Relaxed structures: Si2COS

One point defect at a time was put into Si2COS: C vacancy; O vacancy. The perfect cell has 30 atoms. Its lattice was held, and the atoms relaxed.

A neutral C vacancy in Si2COS (Cc), 30-atom cell, relaxed in PBEsol (Quantum ESPRESSO):
29
Lattice="-4.5109 3.0857 -5.3173 4.7951 3.0857 -5.5765 0.1421 -6.1714 -5.4469" pbc="T T T"
O 0.495 1.393 -14.811
O 0.166 -1.728 -12.332
Si 1.616 -0.95 -12.213
Si -1.391 -1.238 -12.144
C 2.238 -0.681 -10.497
S -1.607 -0.796 -10.046
O 0.308 1.481 -9.851
Si 3.362 -1.815 -9.658
Si -1.309 1.294 -9.61
Si 1.76 0.76 -9.487
Si -3.027 -2.645 -8.683
C 2.146 0.704 -7.716
S 3.109 -2.203 -7.481
S 3.161 3.962 -7.524
S -1.447 1.087 -7.387
C -2.734 3.863 -7.421
O 0.223 -1.405 -7.2
Si -1.399 -1.129 -7.185
Si 3.27 1.808 -6.924
Si 1.642 -0.69 -6.691
Si -3.036 2.444 -6.384
S -1.616 -0.89 -4.87
C 2.021 -0.631 -4.928
S 3.057 2.205 -4.757
C -2.625 2.437 -4.598
O 0.115 1.449 -4.366
Si -1.477 1.173 -4.14
Si 1.535 0.744 -3.889
O 0.093 -1.476 -1.476

A neutral O vacancy in Si2COS (Cc), 30-atom cell, relaxed in PBEsol (Quantum ESPRESSO):
29
Lattice="-4.5109 3.0857 -5.3173 4.7951 3.0857 -5.5765 0.1421 -6.1714 -5.4469" pbc="T T T"
O 0.314 -1.449 -12.516
Si -1.3 -1.228 -12.287
Si 1.759 -0.73 -12.09
C 2.131 -0.709 -10.325
S -1.47 -0.882 -10.1
O 0.244 1.471 -9.788
Si 3.296 -1.87 -9.677
Si -1.37 1.273 -9.551
Si 1.687 0.748 -9.369
Si -2.903 -2.402 -9.228
C 2.06 0.744 -7.608
C -2.604 -2.356 -7.46
S 3.146 -2.148 -7.484
C -2.669 3.818 -7.454
S 3.177 4.009 -7.482
S -1.521 0.926 -7.369
O 0.188 -1.431 -7.111
Si 3.224 1.876 -6.909
Si -1.411 -1.233 -6.816
Si 1.614 -0.707 -6.651
Si -2.991 2.359 -6.447
C 1.921 -0.696 -4.873
S 2.824 2.188 -4.758
C -2.446 2.357 -4.728
S -1.539 -0.938 -4.64
O 0.118 -4.901 -4.377
Si -1.198 1.219 -4.096
Si 1.321 0.704 -3.879
O 0.048 -1.448 -1.43
